Relaxed structures: WS3

The crystal structure of WS3 was changed from P6/mmm to P4/ncc or P-421m. The composition was held, and the atoms and the lattice relaxed within each structure's symmetry.

WS3 (P6/mmm), unstable to distortion according to a learned potential, relaxed in LDA (SIESTA):
{"group": "P6/mmm", "cell": {"a": 8.979, "c": 4.612}, "sites": [["S", "3g", 0, 0.5, 0.5], ["S", "6l", 0.2131, 0.4262, 0], ["W", "3f", 0, 0.5, 0]]}
